Computed properties of Zr3VC2 (P63/mmc)

The starting structure is that of Ti3AlC2 (P6_3/mmc), with Al replaced by V and Ti replaced by Zr.

How was it computed?
The geometry is from PBEsol (420 eV cutoff) under symmetry constraints. Values from the machine-learned potential PET-OMat-S and r2SCAN follow a separate relaxation.

Computing times, on virtual CPUs of a shared AMD EPYC server
Method | k-points | One run
PBEsol | 11×11×2 | 48 s on 1 CPU
r2SCAN | 11×11×2 | 66 s on 1 CPU
HSE06 | 10×10×2 | 53 s on 12 CPUs
PET-OMat-S | n/a | under 1 s on 1 CPU
PBEsol+DMFT (w2dynamics) | 12×12×2 | not given
One run is the wall time to compute the 12-atom cell from scratch, at fixed geometry with those k-points, plus any analysis of its bands, orbitals and charges, which differs between methods. DMFT's k-points and times are for primitive cells, which can have fewer atoms, and one run covers its bands and all the iterations of its loop.

The formation energy's elemental references include diamond-cubic C. The density of states is a broadened average over interpolated bands, and can be 20% or more from the value at the Fermi level itself. Bulk Zr3VC2 was computed with parallel spins. At its relaxed geometry under PBEsol, the lower of two antiparallel starts ends about 20 meV per magnetic atom lower, so the moment, gap and stability given are not the ground state's. The k-mesh alone can make changes of about 3% in the density of states, so its trend here is hardly resolved.

Where are the atoms?
The crystal is hexagonal (P63/mmc). Its primitive cell in extended XYZ format, in Å:
12
Lattice="3.2481 0 0 -1.624 2.8129 0 0 0 19.6221" pbc="T T T"
C 0 1.875 8.415
C 1.624 0.938 18.226
C 0 1.875 1.396
C 1.624 0.938 11.207
V 0 0 14.717
V 0 0 4.906
Zr 1.624 0.938 7.152
Zr 0 1.875 16.963
Zr 0 1.875 12.47
Zr 1.624 0.938 2.659
Zr 0 0 9.811
Zr 0 0 0

What does the calculation predict?
Method | Formation energy (eV/atom) | Bulk modulus (GPa) | Density of states within 0.4 eV of E_F (states/eV per atom) | Shear modulus (GPa)
PBEsol | −0.454 | 146 | 0.74 | 68
PET-OMat-S | −0.471 | 136 | n/a | 93
r2SCAN | −0.570 | 130 | 0.67 | 71

The hybrid HSE06 in a DFT program disagrees on the density of states within 0.4 eV of E_F, giving 0.39 states/eV per atom.

What is known of its stability?
At 0 K, PBEsol finds no imaginary vibration at the zone centre, though the hybrid HSE06 in a DFT program finds it unstable against strain.